Magnetic moments of TaVP (Pnma)

The starting structure is Materials Project mp-1208564.

VASP relaxed the atoms and the lattice in PBE, with PBE PAW potentials (P, V_pv, Ta_pv), a 520 eV cutoff, Gaussian smearing of 0.1 eV and 4×8×4 k-points along the computed cell's own vectors. The spins are collinear and spin–orbit coupling is left out, so no moment has an orbital part. An atom's moment is the part within a sphere round it, so the atoms' moments needn't add up to the cell's.

Computing times, on virtual CPUs of a shared server
Method | k-points | Work | Runs | Total CPU time
PBE (VASP) | 4×8×4 | 1 cell of 12 atoms, relaxed | 6 | 3.5 h
A total includes any relaxation, mostly from another method's geometry, and further runs for band edges, spin states, other properties or references, whose cells and meshes can differ.

The PBE formation energy is against the pure elements, each relaxed by the same method, and has no fitted corrections. In a test on known compounds, such values lay typically 0.05 eV per atom from measured enthalpies, and over 0.18 in one case of ten. It doesn't show whether the crystal is stable against other compounds.

The crystal is orthorhombic, Pnma (No. 62), with a = 6.433 Å, b = 3.392 Å, c = 7.697 Å. These and the sites are of the conventional cell, and the computed one has 12 atoms.

Element | Site | Position | Spin moment in PBE (μB)
P | 4c | 0.2625, 1/4, 0.3594 | 0.00
V | 4c | 0.1384, 1/4, 0.0583 | 0.00
Ta | 4c | 0.0363, 1/4, 0.6664 | 0.00

Net spin moment of the 12-atom cell: PBE gives 0.00 μB
Formation energy: PBE gives −0.835 eV/atom
Volume: PBE gives 14.00 Å³ per atom

In PBE the state given has no atom with a moment of 0.1 μB or more, and no gap or one of under 0.1 eV. Its spins started with sizes of 2.5 μB on V. The crystal was first relaxed from a start with parallel spins, and two other patterns of signs were then tried at that geometry. Both ended with much the same moments as the first. An order that wasn't tried may lie lower. The relaxation kept the symmetry of the atoms and their starting spins. Any distortions of under 0.02 Å were then averaged out.